Relaxed structures: La2FeScSe6

In La2FeScSe6 at 1 GPa, every Fe atom was replaced by Ti, Ru or Bi. Each began in the structure of La2FeScSe6, and the atoms and the lattice relaxed at 1 GPa within its symmetry.

La2TiScSe6 (Fm-3m), at 1 GPa, relaxed in PBEsol (VASP):
{"group": "Fm-3m", "cell": {"a": 9.88}, "sites": [["La", "8c", 0.25, 0.25, 0.25], ["Sc", "4b", 0, 0, 0.5], ["Se", "24e", 0, 0, 0.2461], ["Ti", "4a", 0, 0, 0]]}

La2RuScSe6 (Fm-3m), at 1 GPa, spin-polarized, relaxed in PBEsol (VASP):
{"group": "Fm-3m", "cell": {"a": 9.809}, "sites": [["La", "8c", 0.25, 0.25, 0.25], ["Ru", "4a", 0, 0, 0], ["Sc", "4b", 0, 0, 0.5], ["Se", "24e", 0, 0, 0.2438]]}

La2BiScSe6 (Fm-3m), at 1 GPa, relaxed in PBEsol (VASP):
{"group": "Fm-3m", "cell": {"a": 10.37}, "sites": [["Bi", "4a", 0, 0, 0], ["La", "8c", 0.25, 0.25, 0.25], ["Sc", "4b", 0, 0, 0.5], ["Se", "24e", 0, 0, 0.2576]]}
